Crystal record: Ta3W6NbMo2 (Immm)

This crystal was built from TaW2Mo (Immm) by replacing 33.3% of the Mo by Nb in an ordered pattern.

Structure relaxed by r2SCAN in our DFT code. Relaxed separately: the hybrid HSE06 (our DFT code), PBEsol (our DFT code) and the machine-learned potential PET-OMat-S.

Computing times, on virtual CPUs of a shared AMD EPYC server
Method | k-points | One run
r2SCAN (our DFT code) | 7×7×7 | 2.1 min on 1 CPU
PBEsol (our DFT code) | 7×7×7 | 76 s on 1 CPU
MS-PBEl (VASP) | 7×7×7 | not given
r2SCAN+D3(BJ)-ATM+SOC (our DFT code) | 7×7×7 | 83 s on 4 CPUs
HSEsol (our DFT code) | 7×7×7 | 80 s on 12 CPUs
HSE06 (our DFT code) | 7×7×7 | 60 s on 16 CPUs
PET-OMat-S | n/a | under 1 s on 1 CPU
PBEsol+DMFT (w2dynamics) | 8×8×8 | not given
One run is the wall time to compute the 12-atom cell from scratch, at fixed geometry with those k-points, plus any analysis of its bands, orbitals and charges, which differs between methods. DMFT's k-points and times are for primitive cells, which can have fewer atoms, and one run covers its bands and all the iterations of its loop.

HSE06 tends to make a metal's bands too wide and its moments too large, so a GGA is often nearer to measurement. The density of states is a broadened average over interpolated bands, and can be 20% or more from the value at the Fermi level itself.

Property | Method and value
Formation energy (eV/atom) | r2SCAN gives −0.103, HSE06 gives −0.109, PBEsol gives −0.106, PET-OMat-S gives −0.095
Volume per atom (Å³) | r2SCAN gives 16.41, HSE06 gives 16.31, PBEsol gives 16.13, PET-OMat-S gives 16.69
Bulk modulus (GPa) | PBEsol gives 277, PET-OMat-S gives 251
Density of states within 0.4 eV of E_F (states/eV per atom) | r2SCAN gives 0.47, HSE06 gives 0.41, PBEsol gives 0.48
Shear modulus (GPa) | PBEsol gives 121, PET-OMat-S gives 95
Debye temperature from elasticity (K) | PBEsol gives 356, PET-OMat-S gives 318

It has no band gap in r2SCAN, and the states at the Fermi level are mainly W d and Ta d. It has none in HSEsol or HSE06 either. Dynamical mean-field theory (PBEsol+DMFT in w2dynamics; U = 3.2 eV and J = 0.53 eV on Mo d; U = 3 eV and J = 0.48 eV on Nb d) describes the paramagnet at 600 K. Such results depend on U and J. The paramagnet is a Fermi liquid. It has a mass enhancement of 1.0 and no large unscreened d moment.

At 0 K, r2SCAN finds no imaginary vibration at the zone centre. Its r2SCAN energy of mixing from TaW2Mo and TaW2Nb in the Immm structure is −6 meV/atom.

Orthorhombic, Immm (No. 71), with a = 4.511 Å, b = 9.081 Å, c = 9.613 Å
Nb 2d (0, 1/2, 0)
Mo 4j (1/2, 0, 0.166)
Ta 4i (0, 0, 0.331), 2a (0, 0, 0)
W 8l (0, 0.253, 0.167), 4h (1/2, 0.245, 0)